Computed properties of Sn8GaN4 (I4/m)

Sn8GaN4 was modelled from Ti8GaN4 (C2/m) by replacing Ti by Sn.

The geometry is from r2SCAN (500 eV cutoff) under symmetry constraints. Values from PBEsol and the machine-learned potential MACE-MPA-0 follow a separate relaxation.

Computing times, on virtual CPUs of a shared AMD EPYC server
Method | k-points | One run
r2SCAN | 10×10×10 | 2.6 min on 2 CPUs
PBEsol | 10×10×10 | 1.8 min on 2 CPUs
r2SCAN (second run) | 10×10×10 | 2.9 min on 2 CPUs
MACE-MPA-0 | n/a | under 1 s on 1 CPU
One run is the wall time to compute the 13-atom cell from scratch, at fixed geometry with those k-points, plus any analysis of its bands, orbitals and charges, which differs between methods.

A machine-learned potential finds that this structure, once disturbed, distorts and gains at least 92 meV per atom. The density of states is a broadened average over interpolated bands, and can be 20% or more from the value at the Fermi level itself.

data_Sn8GaN4
_symmetry_space_group_name_H-M 'I4/m'
_symmetry_Int_Tables_number 87
_cell_length_a 12.506
_cell_length_b 12.506
_cell_length_c 3.403
_cell_angle_alpha 90
_cell_angle_beta 90
_cell_angle_gamma 90
loop_
_atom_site_label
_atom_site_fract_x
_atom_site_fract_y
_atom_site_fract_z
N1 0.1566 0.2559 0
Sn1 0.0101 0.3413 0
Sn2 0.3097 0.3494 0
Ga1 0 0 0

Method | Formation energy (eV/atom) | Volume per atom (Å³) | Density of states within 0.4 eV of E_F (states/eV per atom)
r2SCAN | 0.285 | 20.47 | 0.31
PBEsol | 0.177 | 19.94 | 0.33
MACE-MPA-0 | 0.242 | 21.38 | n/a

It has no band gap in r2SCAN.

At 0 K, MACE-MPA-0 finds it unstable, with imaginary vibration at the zone centre (down to 52i cm⁻¹). In r2SCAN it is unstable against its elements.